Relaxed structures: Nb3Ge

One point defect at a time was put into Nb3Ge: Ge vacancy; Nb vacancy. The perfect cell has 32 atoms. Its lattice was held, and the atoms relaxed.

A neutral Ge vacancy in Nb3Ge (Pm-3n), 32-atom cell, relaxed in r2SCAN (VASP):
{"group": "Im-3", "cell": {"a": 10.287}, "sites": [["Ge", "6b", 0, 0, 0.5], ["Ge", "8c", 0.25, 0.25, 0.25], ["Nb", "24g", 0, 0.125, 0.2526], ["Nb", "24g", 0, 0.3734, 0.2504]]}

A neutral Ge vacancy in Nb3Ge (Pm-3n), 32-atom cell, relaxed in LDA (GPAW):
{"group": "Im-3", "cell": {"a": 10.116}, "sites": [["Ge", "6b", 0, 0, 0.5], ["Ge", "8c", 0.25, 0.25, 0.25], ["Nb", "24g", 0, 0.1249, 0.2515], ["Nb", "24g", 0, 0.3733, 0.2506]]}

A neutral Nb vacancy in Nb3Ge (Pm-3n), 32-atom cell, relaxed in r2SCAN (VASP):
{"group": "I-4m2", "cell": {"a": 10.287, "c": 10.287}, "sites": [["Ge", "8i", 0, 0.2443, 0.377], ["Ge", "8i", 0, 0.2516, 0.8766], ["Nb", "2a", 0, 0, 0], ["Nb", "2b", 0, 0, 0.5], ["Nb", "2d", 0, 0.5, 0.75], ["Nb", "4e", 0, 0, 0.2496], ["Nb", "4f", 0, 0.5, 0.0203], ["Nb", "16j", 0.1239, 0.2519, 0.6247], ["Nb", "16j", 0.1265, 0.2473, 0.1248]]}

A neutral Nb vacancy in Nb3Ge (Pm-3n), 32-atom cell, relaxed in LDA (GPAW):
{"group": "I-4m2", "cell": {"a": 10.116, "c": 10.116}, "sites": [["Ge", "8i", 0, 0.2457, 0.8771], ["Ge", "8i", 0, 0.2514, 0.3761], ["Nb", "2a", 0, 0, 0], ["Nb", "2b", 0, 0, 0.5], ["Nb", "2c", 0, 0.5, 0.25], ["Nb", "4e", 0, 0, 0.2496], ["Nb", "4f", 0, 0.5, 0.5171], ["Nb", "16j", 0.1242, 0.2514, 0.1249], ["Nb", "16j", 0.1252, 0.2479, 0.625]]}
